Relaxed structures: Mn5Pt

Shear strain was applied to Mn5Pt between [001] and [100]. The strain is the decrease of the right angle between them, in hundredths of a radian. Only the atoms relaxed in the strained cells.

Mn5Pt (Cmmm), spin-polarized, relaxed in PBEsol:
{"group": "Cmmm", "cell": {"a": 3.616, "b": 10.76, "c": 3.603}, "sites": [["Mn", "2a", 0, 0, 0], ["Mn", "4i", 0, 0.3269, 0], ["Mn", "4j", 0, 0.1718, 0.5], ["Pt", "2c", 0, 0.5, 0.5]]}

Mn5Pt (Cmmm), +1.12% shear strain between [001] and [100], spin-polarized, relaxed in PBEsol:
{"group": "C2/m", "cell": {"a": 3.616, "b": 10.761, "c": 3.603, "beta": 90.64}, "sites": [["Mn", "2a", 0, 0, 0], ["Mn", "4g", 0, 0.3269, 0], ["Mn", "4h", 0, 0.1718, 0.5], ["Pt", "2d", 0, 0.5, 0.5]]}

Mn5Pt (Cmmm), +2.25% shear strain between [001] and [100], spin-polarized, relaxed in PBEsol:
{"group": "C2/m", "cell": {"a": 3.616, "b": 10.761, "c": 3.604, "beta": 91.29}, "sites": [["Mn", "2a", 0, 0, 0], ["Mn", "4g", 0, 0.3269, 0], ["Mn", "4h", 0, 0.1718, 0.5], ["Pt", "2d", 0, 0.5, 0.5]]}

Mn5Pt (Cmmm), +3.38% shear strain between [001] and [100], spin-polarized, relaxed in PBEsol:
{"group": "C2/m", "cell": {"a": 3.616, "b": 10.761, "c": 3.604, "beta": 91.94}, "sites": [["Mn", "2a", 0, 0, 0], ["Mn", "4g", 0, 0.3269, 0], ["Mn", "4h", 0, 0.1719, 0.5], ["Pt", "2d", 0, 0.5, 0.5]]}
